Magnetic moments of Dy3Mn7BC (P63/mmc)

The starting structure is that of Y3Ni7B2 (P63/mmc), with Y replaced by Dy, Ni replaced by Mn, and the B on one of its sites replaced by C.

Method
VASP relaxed the atoms and the lattice in PBE, with PBE PAW potentials (B, C, Mn_pv, Dy_3), a 520 eV cutoff, Gaussian smearing of 0.1 eV and 6×6×2 k-points along the computed cell's own vectors. The spins are collinear and spin–orbit coupling is left out, so no moment has an orbital part. An atom's moment is the part within a sphere round it, so the atoms' moments needn't add up to the cell's. In a test, such moments on V to Ni lay typically 0.2 to 0.4 μB from measured ordered moments. In a test, a search of spin orders like the one below ended with antiparallel spins for three in four known antiferromagnets, and with parallel ones for seven in eight ferromagnets.

Computing times, on virtual CPUs of a shared Intel Xeon server
Method | k-points | Work | Runs | Total CPU time
PBE (VASP) | 6×6×2 | 1 cell of 24 atoms, relaxed | 5 | 7.8 h
A total includes any relaxation, mostly from another method's geometry, and further runs for band edges, spin states, other properties or references, whose cells and meshes can differ.

The 4f electrons of Dy are frozen in the core, as in Dy³⁺, so no computed moment includes theirs. By Hund's rules the free ion has 10 μB, from spin and orbit together, and a crystal's field can lower that. The PBE formation energy is against the pure elements, each relaxed by the same method, and has no fitted corrections. In a test on known compounds, such values lay typically 0.05 eV per atom from measured enthalpies, and over 0.18 in one case of ten. It doesn't show whether the crystal is stable against other compounds.

Structure
The crystal is hexagonal (P63/mmc). Its 24-atom cell in POSCAR format:
Dy3Mn7BC
1.0
5.2661 0 0
-2.633 4.5606 0
0 0 14.2397
B C Mn Dy
2 2 14 6
Direct
0 0 0.25
0 0 0.75
0.3333 0.6667 0.25
0.6667 0.3333 0.75
0.1681 0.8319 0.3492
0.1681 0.3361 0.3492
0.6639 0.8319 0.3492
0.8319 0.1681 0.6508
0.8319 0.6639 0.6508
0.3361 0.1681 0.6508
0.8319 0.1681 0.8492
0.8319 0.6639 0.8492
0.3361 0.1681 0.8492
0.1681 0.8319 0.1508
0.1681 0.3361 0.1508
0.6639 0.8319 0.1508
0 0 0.5
0 0 0
0.3333 0.6667 0.9658
0.6667 0.3333 0.0342
0.6667 0.3333 0.4658
0.3333 0.6667 0.5342
0.3333 0.6667 0.75
0.6667 0.3333 0.25

Spin moments in μB, without the 4f electrons of Dy, in the same order of atoms:
PBE: −0.14 −0.14 −0.12 −0.12 2.08 2.08 2.08 2.08 2.08 2.08 2.08 2.08 2.08 2.08 2.08 2.08 −2.82 −2.82 −0.16 −0.16 −0.16 −0.16 −0.09 −0.09

Results
Net spin moment of the 24-atom cell, without the 4f electrons of Dy: PBE gives 18.45 μB
Formation energy: PBE gives −0.092 eV/atom
Volume: PBE gives 14.25 Å³ per atom

In PBE the state given has antiparallel spins that don't cancel, and no gap or one of under 0.1 eV. Its spins started with sizes of 4 μB on Mn. The crystal was first relaxed from a start with parallel spins, and two other patterns of signs were then tried at that geometry. The first state is the one given. The nearest other had antiparallel spins that cancel, and lay 62 meV per atom of Mn above it. An order that wasn't tried may lie lower. The relaxation kept the symmetry of the atoms and their starting spins. Any distortions of under 0.02 Å were then averaged out.